TiZr3Rh4 (Pmmm)

This crystal was built from HfZr3Co4 (Pmmm) by replacing Hf by Ti, then replacing Co by Rh.

How was it computed?
r2SCAN: meta-GGA DFT (VASP), gave the structure
PBEsol: plane-wave DFT (VASP), relaxed for itself
PET-OMat-S: machine-learned potential, relaxed for itself

Computing times, on virtual CPUs of a shared Intel Xeon server
Method | k-points | One run
r2SCAN (VASP) | 13×9×4 | 4.1 min on 8 CPUs
PBEsol (VASP) | 13×9×4 | 3.3 min on 2 CPUs
PET-OMat-S | n/a | under 1 s on 1 CPU
One run is the wall time to compute the 8-atom cell from scratch, at fixed geometry with those k-points, plus any analysis of its bands, orbitals and charges, which differs between methods.

A machine-learned potential finds that this structure, once disturbed, distorts and gains at least 58 meV per atom. The density of states is a broadened average over interpolated bands, and can be 20% or more from the value at the Fermi level itself.

Where are the atoms?
data_TiZr3Rh4
_symmetry_space_group_name_H-M 'Pmmm'
_symmetry_Int_Tables_number 47
_cell_length_a 3.104
_cell_length_b 4.608
_cell_length_c 9.516
_cell_angle_alpha 90
_cell_angle_beta 90
_cell_angle_gamma 90
loop_
_atom_site_label
_atom_site_fract_x
_atom_site_fract_y
_atom_site_fract_z
Rh1 0.5 0.5 0
Rh2 0.5 0.5 0.5
Rh3 0.5 0 0.2199
Zr1 0 0 0.5
Zr2 0 0.5 0.2488
Ti1 0 0 0

What does the calculation predict?
Property | Method and value
Formation energy (eV/atom) | r2SCAN gives −0.796, PBEsol gives −0.733, PET-OMat-S gives −0.745
Volume per atom (Å³) | r2SCAN gives 17.01, PBEsol gives 16.59, PET-OMat-S gives 17.22
Bulk modulus (GPa) | PET-OMat-S gives 161
Density of states at E_F (states/eV per atom) | r2SCAN gives 0.86, PBEsol gives 0.94

It has no band gap in r2SCAN, and the states at the Fermi level are mainly Rh d and Zr d.

What is known of its stability?
At 0 K, PET-OMat-S finds it unstable, with imaginary vibration at the zone centre (down to 37i cm⁻¹).